Computed properties of Zr2BiO2 (I4/mmm)

The starting structure is a calculated one from the Alexandria database (agm002937899).

The geometry is from r2SCAN (VASP, 520 eV cutoff) under symmetry constraints. Single-point runs followed with the hybrid HSE06 (VASP). Values from PBEsol (Quantum ESPRESSO) and the machine-learned potential SevenNet-l3i5 follow a separate relaxation.

Computing times, on virtual CPUs of a shared Intel Xeon server
Method | k-points | One run
r2SCAN (VASP) | 10×10×10 | not given
r2SCAN (GPAW) | 10×10×10 | 7.8 min on 8 CPUs
PBEsol (Quantum ESPRESSO) | 10×10×10 | not given
rMS-RPBEl (VASP) | 10×10×10 | not given
HSE06 (VASP) | 10×10×10 | not given
SevenNet-l3i5 | n/a | under 1 s on 1 CPU
One run is the wall time to compute the 5-atom cell from scratch, at fixed geometry with those k-points, plus any analysis of its bands, orbitals and charges, which differs between methods. HSE06 (VASP) takes its exact exchange from every second k-point along each axis.

HSE06 tends to make a metal's bands too wide and its moments too large, so a GGA is often nearer to measurement. The density of states is a broadened average over interpolated bands, and can be 20% or more from the value at the Fermi level itself.

Formation energy (eV/atom): r2SCAN gives −2.409, PBEsol gives −2.253, SevenNet-l3i5 gives −2.027
Volume per atom (Å³): r2SCAN gives 16.30, PBEsol gives 15.92, SevenNet-l3i5 gives 17.09
Bulk modulus (GPa): SevenNet-l3i5 gives 74
Density of states at E_F (states/eV per atom): r2SCAN gives 0.29, HSE06 gives 0.22, PBEsol gives 0.30

It has no band gap in r2SCAN, and the states at the Fermi level are mainly Zr d. It has none in HSE06 either.

At 0 K, SevenNet-l3i5 finds no imaginary vibration in a supercell of 40 atoms.

The crystal is tetragonal (I4/mmm). Its primitive cell in fractional coordinates:
a, b, c = 3.763, 3.763, 6.34 Å; α, β, γ = 107.26°, 72.74°, 90°
O 0.75 0.75 0.5
O 0.25 0.25 0.5
Zr 0.6523 0.3477 0.6954
Zr 0.3477 0.6523 0.3046
Bi 0 0 0